Relaxed structures: NbIrCuAl

In NbIrCuAl, every Cu atom was replaced by Ti, Ni or Ag. Each began in the structure of NbIrCuAl, and the atoms and the lattice relaxed within its symmetry.

NbIrCuAl (F-43m), relaxed in HSE06 (our DFT code):
{"group": "F-43m", "cell": {"a": 6.151}, "sites": [["Al", "4b", 0, 0, 0.5], ["Cu", "4d", 0.25, 0.25, 0.75], ["Ir", "4c", 0.25, 0.25, 0.25], ["Nb", "4a", 0, 0, 0]]}

NbIrCuAl (F-43m), relaxed in HISS (our DFT code):
{"group": "F-43m", "cell": {"a": 6.134}, "sites": [["Al", "4b", 0, 0, 0.5], ["Cu", "4d", 0.25, 0.25, 0.75], ["Ir", "4c", 0.25, 0.25, 0.25], ["Nb", "4a", 0, 0, 0]]}

NbIrCuAl (F-43m), relaxed in optB88-vdW (CP2K):
{"group": "F-43m", "cell": {"a": 6.212}, "sites": [["Al", "4b", 0, 0, 0.5], ["Cu", "4d", 0.25, 0.25, 0.75], ["Ir", "4c", 0.25, 0.25, 0.25], ["Nb", "4a", 0, 0, 0]]}

NbIrTiAl (F-43m), spin-polarized, not the ground state, relaxed in PBEsol (VASP):
{"group": "F-43m", "cell": {"a": 6.265}, "sites": [["Al", "4b", 0, 0, 0.5], ["Ir", "4c", 0.25, 0.25, 0.25], ["Nb", "4a", 0, 0, 0], ["Ti", "4d", 0.25, 0.25, 0.75]]}

NbIrTiAl (F-43m), spin-polarized, not the ground state, relaxed in LDA (our DFT code) (doubtful):
{"group": "F-43m", "cell": {"a": 6.211}, "sites": [["Al", "4b", 0, 0, 0.5], ["Ir", "4c", 0.25, 0.25, 0.25], ["Nb", "4a", 0, 0, 0], ["Ti", "4d", 0.25, 0.25, 0.75]]}

NbIrTiAl (F-43m), spin-polarized, not the ground state, relaxed in HSE06 (our DFT code):
{"group": "F-43m", "cell": {"a": 6.295}, "sites": [["Al", "4b", 0, 0, 0.5], ["Ir", "4c", 0.25, 0.25, 0.25], ["Nb", "4a", 0, 0, 0], ["Ti", "4d", 0.25, 0.25, 0.75]]}

NbIrTiAl (F-43m), spin-polarized, not the ground state, relaxed in HISS (our DFT code):
{"group": "F-43m", "cell": {"a": 6.278}, "sites": [["Al", "4b", 0, 0, 0.5], ["Ir", "4c", 0.25, 0.25, 0.25], ["Nb", "4a", 0, 0, 0], ["Ti", "4d", 0.25, 0.25, 0.75]]}

NbIrNiAl (F-43m), unstable to distortion according to a learned potential, relaxed in PBEsol (VASP):
{"group": "F-43m", "cell": {"a": 6.093}, "sites": [["Al", "4b", 0, 0, 0.5], ["Ir", "4c", 0.25, 0.25, 0.25], ["Nb", "4a", 0, 0, 0], ["Ni", "4d", 0.25, 0.25, 0.75]]}

NbIrNiAl (F-43m), unstable to distortion according to a learned potential, relaxed in LDA (our DFT code):
{"group": "F-43m", "cell": {"a": 6.05}, "sites": [["Al", "4b", 0, 0, 0.5], ["Ir", "4c", 0.25, 0.25, 0.25], ["Nb", "4a", 0, 0, 0], ["Ni", "4d", 0.25, 0.25, 0.75]]}

NbIrNiAl (F-43m), unstable to distortion according to a learned potential, relaxed in HSE06 (our DFT code):
{"group": "F-43m", "cell": {"a": 6.102}, "sites": [["Al", "4b", 0, 0, 0.5], ["Ir", "4c", 0.25, 0.25, 0.25], ["Nb", "4a", 0, 0, 0], ["Ni", "4d", 0.25, 0.25, 0.75]]}

NbIrAgAl (F-43m), unstable to distortion according to a learned potential, relaxed in PBEsol (VASP):
{"group": "F-43m", "cell": {"a": 6.304}, "sites": [["Ag", "4d", 0.25, 0.25, 0.75], ["Al", "4b", 0, 0, 0.5], ["Ir", "4c", 0.25, 0.25, 0.25], ["Nb", "4a", 0, 0, 0]]}

NbIrAgAl (F-43m), unstable to distortion according to a learned potential, relaxed in LDA (our DFT code):
{"group": "F-43m", "cell": {"a": 6.261}, "sites": [["Ag", "4d", 0.25, 0.25, 0.75], ["Al", "4b", 0, 0, 0.5], ["Ir", "4c", 0.25, 0.25, 0.25], ["Nb", "4a", 0, 0, 0]]}

NbIrAgAl (F-43m), unstable to distortion according to a learned potential, relaxed in HSE06 (our DFT code):
{"group": "F-43m", "cell": {"a": 6.322}, "sites": [["Ag", "4d", 0.25, 0.25, 0.75], ["Al", "4b", 0, 0, 0.5], ["Ir", "4c", 0.25, 0.25, 0.25], ["Nb", "4a", 0, 0, 0]]}

NbIrAgAl (F-43m), unstable to distortion according to a learned potential, relaxed in HISS (our DFT code):
{"group": "F-43m", "cell": {"a": 6.305}, "sites": [["Ag", "4d", 0.25, 0.25, 0.75], ["Al", "4b", 0, 0, 0.5], ["Ir", "4c", 0.25, 0.25, 0.25], ["Nb", "4a", 0, 0, 0]]}

NbIrAgAl (F-43m), unstable to distortion according to a learned potential, relaxed in optB88-vdW (CP2K):
{"group": "F-43m", "cell": {"a": 6.384}, "sites": [["Ag", "4d", 0.25, 0.25, 0.75], ["Al", "4b", 0, 0, 0.5], ["Ir", "4c", 0.25, 0.25, 0.25], ["Nb", "4a", 0, 0, 0]]}

NbIrTiAl (F-43m), held on the lattice of NbIrCuAl, spin-polarized, relaxed in r2SCAN (our DFT code):
{"group": "F-43m", "cell": {"a": 6.161}, "sites": [["Al", "4b", 0, 0, 0.5], ["Ir", "4c", 0.25, 0.25, 0.25], ["Nb", "4a", 0, 0, 0], ["Ti", "4d", 0.25, 0.25, 0.75]]}

NbIrTiAl (F-43m), held on the lattice of NbIrCuAl, spin-polarized, relaxed in PBEsol (VASP):
{"group": "F-43m", "cell": {"a": 6.135}, "sites": [["Al", "4b", 0, 0, 0.5], ["Ir", "4c", 0.25, 0.25, 0.25], ["Nb", "4a", 0, 0, 0], ["Ti", "4d", 0.25, 0.25, 0.75]]}

NbIrTiAl (F-43m), held on the lattice of NbIrCuAl, spin-polarized, relaxed in LDA (our DFT code) (doubtful):
{"group": "F-43m", "cell": {"a": 6.091}, "sites": [["Al", "4b", 0, 0, 0.5], ["Ir", "4c", 0.25, 0.25, 0.25], ["Nb", "4a", 0, 0, 0], ["Ti", "4d", 0.25, 0.25, 0.75]]}

NbIrTiAl (F-43m), held on the lattice of NbIrCuAl, spin-polarized, relaxed in HSE06 (our DFT code):
{"group": "F-43m", "cell": {"a": 6.151}, "sites": [["Al", "4b", 0, 0, 0.5], ["Ir", "4c", 0.25, 0.25, 0.25], ["Nb", "4a", 0, 0, 0], ["Ti", "4d", 0.25, 0.25, 0.75]]}

NbIrTiAl (F-43m), held on the lattice of NbIrCuAl, spin-polarized, relaxed in HISS (our DFT code):
{"group": "F-43m", "cell": {"a": 6.134}, "sites": [["Al", "4b", 0, 0, 0.5], ["Ir", "4c", 0.25, 0.25, 0.25], ["Nb", "4a", 0, 0, 0], ["Ti", "4d", 0.25, 0.25, 0.75]]}
